Relaxed structures: Ag3AsO4

The amount of Ta in Ag3AsO4 was varied, by putting it in place of one As atom in cells of 64 and 32 atoms. In each cell the atoms and the lattice relaxed.

Ag3AsO4 (P-43n), relaxed in HSEsol (our DFT code):
{"group": "P-43n", "cell": {"a": 6.087}, "sites": [["Ag", "6d", 0, 0.5, 0.25], ["As", "2a", 0, 0, 0], ["O", "8e", 0.16, 0.16, 0.84]]}

Ag3AsO4 (P-43n), relaxed in WC (SIESTA):
{"group": "P-43n", "cell": {"a": 6.091}, "sites": [["Ag", "6d", 0, 0.5, 0.25], ["As", "2a", 0, 0, 0], ["O", "8e", 0.166, 0.166, 0.834]]}

Ta substituting for As in Ag3AsO4 (P-43n), 12.5% Ta, relaxed in r2SCAN (our DFT code):
{"group": "I23", "cell": {"a": 12.303}, "sites": [["Ag", "24f", 0.0026, 0.2487, 0.6261], ["Ag", "24f", 0.004, 0.2539, 0.8734], ["As", "6b", 0, 0, 0.5], ["As", "8c", 0.2456, 0.2456, 0.2456], ["O", "8c", 0.0875, 0.0875, 0.9125], ["O", "8c", 0.1657, 0.1657, 0.1657], ["O", "24f", 0.0796, 0.4198, 0.0798], ["O", "24f", 0.1658, 0.3255, 0.3256], ["Ta", "2a", 0, 0, 0]]}

Ta substituting for As in Ag3AsO4 (P-43n), 12.5% Ta, relaxed in PBEsol (our DFT code):
{"group": "I23", "cell": {"a": 12.205}, "sites": [["Ag", "24f", 0.0019, 0.249, 0.6273], ["Ag", "24f", 0.0032, 0.2532, 0.875], ["As", "6b", 0, 0, 0.5], ["As", "8c", 0.2463, 0.2463, 0.2463], ["O", "8c", 0.0885, 0.0885, 0.9115], ["O", "8c", 0.165, 0.165, 0.165], ["O", "24f", 0.0809, 0.4183, 0.0813], ["O", "24f", 0.165, 0.3279, 0.3275], ["Ta", "2a", 0, 0, 0]]}

Ta substituting for As in Ag3AsO4 (P-43n), 25% Ta, relaxed in r2SCAN (our DFT code):
{"group": "F23", "cell": {"a": 12.329}, "sites": [["Ag", "48h", 0.0002, 0.1277, 0.252], ["As", "4b", 0, 0, 0.5], ["As", "4c", 0.25, 0.25, 0.25], ["As", "4d", 0.25, 0.25, 0.75], ["O", "16e", 0.0798, 0.0798, 0.5798], ["O", "16e", 0.0872, 0.0872, 0.0872], ["O", "16e", 0.1702, 0.1702, 0.8298], ["O", "16e", 0.1703, 0.1703, 0.3297], ["Ta", "4a", 0, 0, 0]]}

Ta substituting for As in Ag3AsO4 (P-43n), 25% Ta, relaxed in PBEsol (our DFT code):
{"group": "F23", "cell": {"a": 12.226}, "sites": [["Ag", "48h", 0.0002, 0.1271, 0.2514], ["As", "4b", 0, 0, 0.5], ["As", "4c", 0.25, 0.25, 0.25], ["As", "4d", 0.25, 0.25, 0.75], ["O", "16e", 0.0812, 0.0812, 0.5812], ["O", "16e", 0.0883, 0.0883, 0.0883], ["O", "16e", 0.1687, 0.1687, 0.8313], ["O", "16e", 0.1688, 0.1688, 0.3312], ["Ta", "4a", 0, 0, 0]]}

Ta substituting for As in Ag3AsO4 (P-43n), 25% Ta, relaxed in HSEsol (our DFT code):
{"group": "F23", "cell": {"a": 12.227}, "sites": [["Ag", "48h", 0.0002, 0.1275, 0.252], ["As", "4b", 0, 0, 0.5], ["As", "4c", 0.25, 0.25, 0.25], ["As", "4d", 0.25, 0.25, 0.75], ["O", "16e", 0.0797, 0.0797, 0.5797], ["O", "16e", 0.0874, 0.0874, 0.0874], ["O", "16e", 0.1702, 0.1702, 0.8298], ["O", "16e", 0.1703, 0.1703, 0.3297], ["Ta", "4a", 0, 0, 0]]}

Ta substituting for As in Ag3AsO4 (P-43n), 25% Ta, relaxed in HSE06 (our DFT code):
{"group": "F23", "cell": {"a": 12.436}, "sites": [["Ag", "48h", 0.0004, 0.1278, 0.2521], ["As", "4b", 0, 0, 0.5], ["As", "4c", 0.25, 0.25, 0.25], ["As", "4d", 0.25, 0.25, 0.75], ["O", "16e", 0.0787, 0.0787, 0.5787], ["O", "16e", 0.0862, 0.0862, 0.0862], ["O", "16e", 0.1712, 0.1712, 0.8288], ["O", "16e", 0.1713, 0.1713, 0.3287], ["Ta", "4a", 0, 0, 0]]}

Ta substituting for As in Ag3AsO4 (P-43n), 25% Ta, relaxed in WC (SIESTA):
{"group": "F23", "cell": {"a": 12.219}, "sites": [["Ag", "48h", 0.0001, 0.1273, 0.2512], ["As", "4b", 0, 0, 0.5], ["As", "4c", 0.25, 0.25, 0.25], ["As", "4d", 0.25, 0.25, 0.75], ["O", "16e", 0.0829, 0.0829, 0.5829], ["O", "16e", 0.0884, 0.0884, 0.0884], ["O", "16e", 0.1671, 0.1671, 0.8329], ["O", "16e", 0.1672, 0.1672, 0.3328], ["Ta", "4a", 0, 0, 0]]}
